Relaxed structures: Pr2O2Te

Films of Pr2O2Te with (100) faces were cut to different thicknesses. Each has the bulk's composition, and bare surfaces. The in-plane lattice was held at the bulk's, and all atoms relaxed.

Pr2O2Te (I4/mmm), spin-polarized, relaxed in r2SCAN:
{"group": "I4/mmm", "cell": {"a": 4.049, "c": 12.871}, "sites": [["O", "4d", 0, 0.5, 0.25], ["Pr", "4e", 0, 0, 0.3413], ["Te", "2a", 0, 0, 0]]}

The (100) surface of Pr2O2Te (I4/mmm), 4.0 Å film, spin-polarized, relaxed in PBEsol:
10
Lattice="12.6398 0 0 0 3.9623 0 0 0 14.9812" pbc="T T F"
Te 0 0 5.642
Pr 2.366 1.981 6.322
Pr 10.274 1.981 6.322
O 3.451 0 6.538
O 9.189 0 6.538
O 2.869 1.981 8.443
O 9.771 1.981 8.443
Pr 3.954 0 8.66
Pr 8.686 0 8.66
Te 6.32 1.981 9.339

The (100) surface of Pr2O2Te (I4/mmm), 4.0 Å film, spin-polarized, relaxed in r2SCAN:
10
Lattice="12.8716 0 0 0 4.0487 0 0 0 14.9812" pbc="T T F"
Te 0 0 5.645
Pr 2.406 2.024 6.312
Pr 10.465 2.024 6.312
O 3.488 0 6.536
O 9.383 0 6.536
O 2.948 2.024 8.445
O 9.924 2.024 8.445
Pr 4.029 0 8.669
Pr 8.842 0 8.669
Te 6.436 2.024 9.336

The (100) surface of Pr2O2Te (I4/mmm), 5.9 Å film, spin-polarized, relaxed in PBEsol:
15
Lattice="12.6398 0 0 0 3.9623 0 0 0 16.9623" pbc="T T F"
O 3.047 0 6.517
O 9.592 0 6.517
Pr 2.16 1.981 6.59
Te 6.32 1.981 6.629
Pr 10.48 1.981 6.59
Te 0 0 8.481
Pr 4.481 0 8.481
Pr 8.159 0 8.481
O 3.222 1.981 8.481
O 9.417 1.981 8.481
Te 6.32 1.981 10.333
O 3.047 0 10.446
O 9.592 0 10.446
Pr 2.16 1.981 10.372
Pr 10.48 1.981 10.372

The (100) surface of Pr2O2Te (I4/mmm), 7.9 Å film, spin-polarized, relaxed in PBEsol:
20
Lattice="12.6398 0 0 0 3.9623 0 0 0 18.9435" pbc="T T F"
O 3.082 0 6.497
O 9.558 0 6.497
Pr 2.139 1.981 6.597
Pr 10.501 1.981 6.597
Te 6.32 1.981 6.842
Te 0 0 8.095
Pr 4.366 0 8.423
Pr 8.274 0 8.423
O 3.161 1.981 8.503
O 9.479 1.981 8.503
O 3.159 0 10.44
O 9.481 0 10.44
Pr 1.954 1.981 10.52
Pr 10.686 1.981 10.52
Te 6.32 1.981 10.849
Te 0 0 12.102
Pr 4.181 0 12.346
Pr 8.459 0 12.346
O 3.238 1.981 12.446
O 9.401 1.981 12.446
